Computed properties of CoPt4Ni8 (C2/m)

CoPt4Ni8 was modelled from CoPd4Ni8 (C2/m) by replacing Pd by Pt.

VASP relaxed the cell in PBEsol, with PBE PAW potentials (Co, Ni, Pt), a 450 eV cutoff, Gaussian smearing of 0.1 eV. That geometry also served for r2SCAN (VASP). A copy was also relaxed with the machine-learned potential MACE-MPA-0.

Computing times, on virtual CPUs of a shared Intel Xeon server
Method | k-points | One run
PBEsol (VASP) | 10×10×3 | 3.3 min on 16 CPUs
r2SCAN (VASP) | 10×10×3 | 16 min on 16 CPUs
MACE-MPA-0 | n/a | under 1 s on 1 CPU
One run is the wall time to compute the 13-atom cell from scratch, at fixed geometry with those k-points, plus any analysis of its bands, orbitals and charges, which differs between methods.

The density of states is a broadened average over interpolated bands, and can be 20% or more from the value at the Fermi level itself. The spins were started parallel, and another order may lie lower.

data_CoPt4Ni8
_symmetry_space_group_name_H-M 'C2/m'
_symmetry_Int_Tables_number 12
_cell_length_a 8.141
_cell_length_b 3.627
_cell_length_c 10.56
_cell_angle_alpha 90
_cell_angle_beta 94.67
_cell_angle_gamma 90
loop_
_atom_site_label
_atom_site_fract_x
_atom_site_fract_y
_atom_site_fract_z
Co1 0 0 0
Ni1 0.0775 0 0.7742
Ni2 0.2321 0 0.3031
Ni3 0.3071 0 0.0752
Ni4 0.5374 0 0.3794
Pt1 0.153 0 0.5447
Pt2 0.614 0 0.1517

Property | PBEsol | MACE-MPA-0 | r2SCAN
Formation energy (eV/atom) | −0.061 | −0.066 | n/a
Spin moment per atom (μB) | 0.64 | n/a | 0.75
Volume per atom (Å³) | 11.95 | 12.57 | n/a
Bulk modulus (GPa) | n/a | 219 | n/a
Density of states within 0.4 eV of E_F (states/eV per atom) | 1.43 | n/a | 1.08

It has no band gap in PBEsol, and the states at the Fermi level are mainly Ni d.

At 0 K, MACE-MPA-0 finds no imaginary vibration in a supercell of 52 atoms.